Magnetic moments of AgMn3NbO6 (R-3c)

The starting structure is that of AgHg3SbO6 (R-3c), with Hg replaced by Mn, and Sb replaced by Nb.

VASP relaxed the atoms and the lattice in PBE+U, with PBE PAW potentials (O, Mn_pv, Nb_pv, Ag), a 520 eV cutoff, Gaussian smearing of 0.05 eV, U = 3.9 eV on Mn d and 4×4×4 k-points along the computed cell's own vectors. r2SCAN was run once at that geometry, with no U, from the same starting spins. The spins are collinear and spin–orbit coupling is left out, so no moment has an orbital part. An atom's moment is the part within a sphere round it, so the atoms' moments needn't add up to the cell's. In a test, such moments on V to Ni lay typically 0.2 to 0.4 μB from measured ordered moments. In a test, a search of spin orders like the one below ended with antiparallel spins for three in four known antiferromagnets, and with parallel ones for seven in eight ferromagnets.

Computing times, on virtual CPUs of a shared Intel Xeon server
Method | k-points | Work | Runs | Total CPU time
PBE+U (VASP) | 4×4×4 | 1 cell of 22 atoms, relaxed | 6 | 2.4 h
r2SCAN (VASP) | 4×4×4 | 1 cell of 22 atoms, fixed geometry | 1 | 48 min
A total includes any relaxation, mostly from another method's geometry, and further runs for band edges, spin states, other properties or references, whose cells and meshes can differ.

A machine-learned potential finds that the relaxed structure, once disturbed, distorts and gains about 70 meV per atom or more. The PBE+U formation energy is against the pure elements, each relaxed by the same method but with no U on Mn. It includes the fitted corrections of Wang et al. (2021) that the Materials Project uses: −0.687 eV for each O and −1.668 eV for each Mn. In a test on known compounds, such values lay typically 0.05 eV per atom from measured enthalpies, and over 0.18 in one case of ten. It doesn't show whether the crystal is stable against other compounds.

The crystal is trigonal (R-3c). Its 22-atom cell in JSON:
{"lattice_angstrom": [[4.6114, 2.6624, 3.8445], [-4.6114, 2.6624, 3.8445], [0.0, -5.3248, 3.8445]], "species": ["O", "O", "O", "O", "O", "O", "O", "O", "O", "O", "O", "O", "Mn", "Mn", "Mn", "Mn", "Mn", "Mn", "Nb", "Nb", "Ag", "Ag"], "fractional": [[0.8044, 0.4507, 0.53], [0.53, 0.8044, 0.4507], [0.4507, 0.53, 0.8044], [0.0493, 0.6956, 0.97], [0.97, 0.0493, 0.6956], [0.6956, 0.97, 0.0493], [0.1956, 0.5493, 0.47], [0.47, 0.1956, 0.5493], [0.5493, 0.47, 0.1956], [0.9507, 0.3044, 0.03], [0.3044, 0.03, 0.9507], [0.03, 0.9507, 0.3044], [0.75, 0.0586, 0.4414], [0.4414, 0.75, 0.0586], [0.25, 0.9414, 0.5586], [0.5586, 0.25, 0.9414], [0.0586, 0.4414, 0.75], [0.9414, 0.5586, 0.25], [0.0, 0.0, 0.0], [0.5, 0.5, 0.5], [0.25, 0.25, 0.25], [0.75, 0.75, 0.75]]}

Spin moments in μB, in the same order of atoms:
PBE+U: 0.00 0.02 0.00 0.00 0.00 0.02 0.00 −0.02 0.00 0.00 −0.02 0.00 4.60 4.60 −4.60 −4.60 −4.59 4.59 0.00 0.00 −0.01 0.01
r2SCAN: 0.00 0.03 0.00 0.00 0.00 0.03 0.00 −0.03 0.00 0.00 −0.03 0.00 4.50 4.50 −4.50 −4.50 −4.50 4.50 0.00 0.00 −0.01 0.01

Net spin moment of the 22-atom cell: PBE+U gives 0.00 μB, r2SCAN gives 0.00 μB
Formation energy: PBE+U gives −1.933 eV/atom
Volume: PBE+U gives 12.87 Å³ per atom

In PBE+U the state given has antiparallel spins that cancel, and a gap at the computed k-points. Its spins started with sizes of 5 μB on Mn. The crystal was first relaxed from a start with parallel spins, and two other patterns of signs were then tried at that geometry. The lower lay 2 meV per atom of Mn below the first state, so it was relaxed in its turn and is the one given. The first had parallel spins, with a net moment of 30.00 μB for this cell. So small a difference leaves the true order open. The relaxation kept the symmetry of the atoms and their starting spins. Any distortions of under 0.02 Å were then averaged out.